Orthorhombic Sn3Pb3C4Ge2 from first principles

Sn3Pb3C4Ge2 was built from Sn3Si3C4Ge2 (Pmm2; itself made from SiC by substitution) by replacing Si by Pb.

How was it computed?
Structure relaxed by r2SCAN in the program VASP. Also run on that structure: the hybrid HSE06 (VASP). Relaxed separately: BEEF-vdW (VASP).

Computing times, on virtual CPUs of a shared AMD EPYC server
Method | k-points | One run
r2SCAN (VASP) | 9×9×2 | not given
r2SCAN (GPAW) | 9×9×2 | 11 min on 8 CPUs
BEEF-vdW (VASP) | 9×9×2 | not given
HSE06 (VASP) | 10×10×2 | not given
One run is the wall time to compute the 12-atom cell from scratch, at fixed geometry with those k-points, plus any analysis of its bands, orbitals and charges, which differs between methods. HSE06 (VASP) takes its exact exchange from every second k-point along each axis.

An atom moved by 1.0 Å as the cell relaxed, so its bonds may not be those that it was built with. The cell's proportions changed by 36% as it relaxed. The formation energy's elemental references include diamond-cubic C. HSE06 tends to make a metal's bands too wide and its moments too large, so a GGA is often nearer to measurement. BEEF-vdW is a GGA with nonlocal correlation for dispersion forces, fitted with surface chemistry in mind. The density of states is a broadened average over interpolated bands, and can be 20% or more from the value at the Fermi level itself.

What does the calculation predict?
Property | Method and value
Formation energy (eV/atom) | r2SCAN gives 0.902, BEEF-vdW gives 0.933
Volume per atom (Å³) | r2SCAN gives 21.26, BEEF-vdW gives 22.48
Density of states within 0.4 eV of E_F (states/eV per atom) | r2SCAN gives 0.14, HSE06 gives 0.10, BEEF-vdW gives 0.19

It has no band gap in r2SCAN. It has none in HSE06 either. The machine-learned potential SevenNet-0 has no result, as it relaxes the crystal to another structure.

What is known of its stability?
In r2SCAN it is unstable against its elements.

Where are the atoms?
The crystal is orthorhombic (Pmm2). Its primitive cell in fractional coordinates:
a, b, c = 3.849, 3.937, 16.831 Å; α, β, γ = 90°, 90°, 90°
C 0 0 0.0247
C 0.5 0.5 0.1804
C 0 0 0.3149
C 0.5 0.5 0.4701
Pb 0 0.5 0.3914
Pb 0.5 0 0.5456
Pb 0 0.5 0.1024
Ge 0 0 0.6577
Ge 0.5 0.5 0.8559
Sn 0.5 0 0.2469
Sn 0 0.5 0.7552
Sn 0.5 0 0.9549